Relaxed structures: NiTeS

Sheets with different numbers of (0001) layers were taken from layered NiTeS, stacked as in the bulk. Each sheet stands free in vacuum, and its atoms and in-plane lattice relaxed.

NiTeS (P3m1), relaxed in r2SCAN+D3(BJ) (our DFT code):
{"group": "P3m1", "cell": {"a": 3.603, "c": 4.92}, "sites": [["Ni", "1b", "1/3", "2/3", 0.0019], ["S", "1a", 0, 0, 0.789], ["Te", "1c", "2/3", "1/3", 0.2893]]}

NiTeS (P3m1), relaxed in rVV10 (our DFT code):
{"group": "P3m1", "cell": {"a": 3.681, "c": 5.014}, "sites": [["Ni", "1b", "1/3", "2/3", 0.0011], ["S", "1a", 0, 0, 0.7896], ["Te", "1c", "2/3", "1/3", 0.2895]]}

NiTeS (P3m1), relaxed in LDA (CP2K):
{"group": "P3m1", "cell": {"a": 3.572, "c": 4.778}, "sites": [["Ni", "1b", "1/3", "2/3", 0.9962], ["S", "1a", 0, 0, 0.7862], ["Te", "1c", "2/3", "1/3", 0.2978]]}

A sheet of NiTeS (P3m1), 1 layer, relaxed in r2SCAN+D3(BJ) (our DFT code):
3
Lattice="3.5042 0 0 -1.7521 3.0347 0 0 0 15.5067" pbc="T T F"
S 1.752 1.012 6.459
Ni 0 0 7.559
Te 0 2.023 9.049

A sheet of NiTeS (P3m1), 1 layer, relaxed in rVV10 (our DFT code):
3
Lattice="3.5385 0 0 -1.7692 3.0644 0 0 0 15.5067" pbc="T T F"
S 1.769 1.021 6.426
Ni 0 0 7.531
Te 0 2.043 9.11

A sheet of NiTeS (P3m1), 1 layer, relaxed in LDA (CP2K):
3
Lattice="3.4084 0 0 -1.7042 2.9517 0 0 0 15.5067" pbc="T T F"
S 1.704 0.984 6.448
Ni 0 0 7.504
Te 0 1.968 9.115

A sheet of NiTeS (P3m1), 2 layers, relaxed in r2SCAN+D3(BJ) (our DFT code):
6
Lattice="3.5729 0 0 -1.7864 3.0942 0 0 0 20.5199" pbc="T T F"
S 1.786 1.031 6.577
Ni 0 0 7.622
Te 0 2.063 9.003
S 1.786 1.031 11.452
Ni 0 0 12.522
Te 0 2.063 13.998

A sheet of NiTeS (P3m1), 2 layers, relaxed in rVV10 (our DFT code):
6
Lattice="3.6416 0 0 -1.8208 3.1537 0 0 0 20.5199" pbc="T T F"
S 1.821 1.051 6.508
Ni 0 0 7.555
Te 0 2.103 8.982
S 1.821 1.051 11.486
Ni 0 0 12.566
Te 0 2.103 14.077

A sheet of NiTeS (P3m1), 2 layers, relaxed in LDA (CP2K):
6
Lattice="3.533 0 0 -1.7665 3.0597 0 0 0 20.5199" pbc="T T F"
S 1.767 1.02 6.669
Ni 0 0 7.656
Te 0 2.04 9.087
S 1.767 1.02 11.405
Ni 0 0 12.423
Te 0 2.04 13.934

A sheet of NiTeS (P3m1), 4 layers, relaxed in r2SCAN+D3(BJ) (our DFT code):
12
Lattice="3.588 0 0 -1.794 3.1073 0 0 0 30.5463" pbc="T T F"
S 1.794 1.036 6.708
Ni 0 0 7.743
Te 0 2.072 9.117
S 1.794 1.036 11.571
Ni 0 0 12.625
Te 0 2.072 14.049
S 1.794 1.036 16.493
Ni 0 0 17.549
Te 0 2.072 18.974
S 1.794 1.036 21.356
Ni 0 0 22.425
Te 0 2.072 23.897

A sheet of NiTeS (P3m1), 4 layers, relaxed in rVV10 (our DFT code):
12
Lattice="3.6611 0 0 -1.8306 3.1706 0 0 0 30.5463" pbc="T T F"
S 1.831 1.057 6.53
Ni 0 0 7.566
Te 0 2.114 8.982
S 1.831 1.057 11.487
Ni 0 0 12.555
Te 0 2.114 14.017
S 1.831 1.057 16.521
Ni 0 0 17.592
Te 0 2.114 19.053
S 1.831 1.057 21.516
Ni 0 0 22.593
Te 0 2.114 24.096

A sheet of NiTeS (P3m1), 4 layers, relaxed in LDA (CP2K):
12
Lattice="3.553 0 0 -1.7765 3.077 0 0 0 30.5463" pbc="T T F"
S 1.776 1.026 6.927
Ni 0 0 7.903
Te 0 2.051 9.319
S 1.776 1.026 11.642
Ni 0 0 12.65
Te 0 2.051 14.108
S 1.776 1.026 16.441
Ni 0 0 17.456
Te 0 2.051 18.91
S 1.776 1.026 21.207
Ni 0 0 22.223
Te 0 2.051 23.721
